Relaxed structures: YRhP

In YRhP, a fraction x of the Y atoms was replaced by Ce. Every composition used one cell of 12 atoms with 4 of these sites, and the atoms and the lattice relaxed.

YRhP (I41md), relaxed in r2SCAN:
{"group": "I4_1md", "cell": {"a": 3.953, "c": 14.187}, "sites": [["P", "4a", 0, 0, 0.1715], ["Rh", "4a", 0, 0, 0.3362], ["Y", "4a", 0, 0, 0.7496]]}

CeY3Rh4P4 (C2), relaxed in PBEsol:
{"group": "C2", "cell": {"a": 5.542, "b": 14.208, "c": 5.542, "beta": 90.29}, "sites": [["Ce", "2a", 0, 0.9985, 0], ["P", "2a", 0, 0.5799, 0], ["P", "2b", 0, 0.0792, 0.5], ["P", "4c", 0.2464, 0.3275, 0.2518], ["Rh", "2a", 0, 0.4154, 0], ["Rh", "2b", 0, 0.9145, 0.5], ["Rh", "4c", 0.2485, 0.1638, 0.2488], ["Y", "2b", 0, 0.501, 0.5], ["Y", "4c", 0.2483, 0.7499, 0.2502]]}

CeY3Rh4P4 (C2), relaxed in HSE06:
{"group": "C2", "cell": {"a": 5.531, "b": 14.39, "c": 5.53, "beta": 90.1}, "sites": [["Ce", "2a", 0, 0.998, 0], ["P", "2a", 0, 0.5796, 0], ["P", "2b", 0, 0.0788, 0.5], ["P", "4c", 0.2496, 0.3272, 0.25], ["Rh", "2a", 0, 0.4165, 0], ["Rh", "2b", 0, 0.9161, 0.5], ["Rh", "4c", 0.2482, 0.164, 0.2495], ["Y", "2b", 0, 0.5001, 0.5], ["Y", "4c", 0.2484, 0.7497, 0.2497]]}

CeYRh2P2 (Pc), relaxed in PBEsol:
{"group": "Pc", "cell": {"a": 5.553, "b": 5.553, "c": 7.66, "beta": 111.36}, "sites": [["Ce", "2a", 0.0038, 0.375, 0.5038], ["P", "2a", 0.424, 0.3724, 0.3421], ["P", "2a", 0.9184, 0.1239, 0.8427], ["Rh", "2a", 0.0852, 0.1241, 0.1709], ["Rh", "2a", 0.5839, 0.3752, 0.6699], ["Y", "2a", 0.4992, 0.1255, 0.9999]]}

CeYRh2P2 (Pc), relaxed in HSE06:
{"group": "Pc", "cell": {"a": 5.541, "b": 5.539, "c": 7.727, "beta": 111.15}, "sites": [["Ce", "2a", 0.004, 0.3747, 0.5047], ["P", "2a", 0.4202, 0.3757, 0.3423], ["P", "2a", 0.9225, 0.127, 0.8431], ["Rh", "2a", 0.084, 0.1237, 0.1694], ["Rh", "2a", 0.5838, 0.3748, 0.6687], ["Y", "2a", 0.5001, 0.1255, 0.0011]]}

Ce3YRh4P4 (C2), relaxed in r2SCAN:
{"group": "C2", "cell": {"a": 5.624, "b": 14.409, "c": 5.623, "beta": 90.28}, "sites": [["Ce", "2a", 0, 0.9979, 0], ["Ce", "4c", 0.2491, 0.7484, 0.7502], ["P", "2a", 0, 0.5781, 0], ["P", "2b", 0, 0.078, 0.5], ["P", "4c", 0.2477, 0.3305, 0.7484], ["Rh", "2a", 0, 0.4144, 0], ["Rh", "2b", 0, 0.9141, 0.5], ["Rh", "4c", 0.2484, 0.6657, 0.2515], ["Y", "2b", 0, 0.499, 0.5]]}

Ce3YRh4P4 (C2), relaxed in PBEsol:
{"group": "C2", "cell": {"a": 5.566, "b": 14.315, "c": 5.566, "beta": 90.29}, "sites": [["Ce", "2b", 0, 0.4978, 0.5], ["Ce", "4c", 0.2489, 0.2485, 0.2504], ["P", "2a", 0, 0.578, 0], ["P", "2b", 0, 0.078, 0.5], ["P", "4c", 0.2467, 0.8301, 0.2475], ["Rh", "2a", 0, 0.4145, 0], ["Rh", "2b", 0, 0.9147, 0.5], ["Rh", "4c", 0.249, 0.1658, 0.7507], ["Y", "2a", 0, 0.9992, 0]]}

Ce3YRh4P4 (C2), relaxed in HSE06:
{"group": "C2", "cell": {"a": 5.553, "b": 14.416, "c": 5.553, "beta": 90.31}, "sites": [["Ce", "2a", 0, 0.9967, 0], ["Ce", "4c", 0.2494, 0.7478, 0.7498], ["P", "2a", 0, 0.5783, 0], ["P", "2b", 0, 0.0779, 0.5], ["P", "4c", 0.2491, 0.8303, 0.2485], ["Rh", "2a", 0, 0.415, 0], ["Rh", "2b", 0, 0.9145, 0.5], ["Rh", "4c", 0.2499, 0.6668, 0.251], ["Y", "2b", 0, 0.4985, 0.5]]}

CeRhP (I41md), relaxed in r2SCAN:
{"group": "I4_1md", "cell": {"a": 3.989, "c": 14.448}, "sites": [["Ce", "4a", 0, 0, 0.9979], ["P", "4a", 0, 0, 0.5796], ["Rh", "4a", 0, 0, 0.4152]]}

CeRhP (I41md), relaxed in PBEsol:
{"group": "I4_1md", "cell": {"a": 3.947, "c": 14.349}, "sites": [["Ce", "4a", 0, 0, 0.9979], ["P", "4a", 0, 0, 0.5793], ["Rh", "4a", 0, 0, 0.4154]]}

CeRhP (I41md), relaxed in HSE06:
{"group": "I4_1md", "cell": {"a": 3.93, "c": 14.463}, "sites": [["Ce", "4a", 0, 0, 0.9967], ["P", "4a", 0, 0, 0.5799], ["Rh", "4a", 0, 0, 0.4161]]}
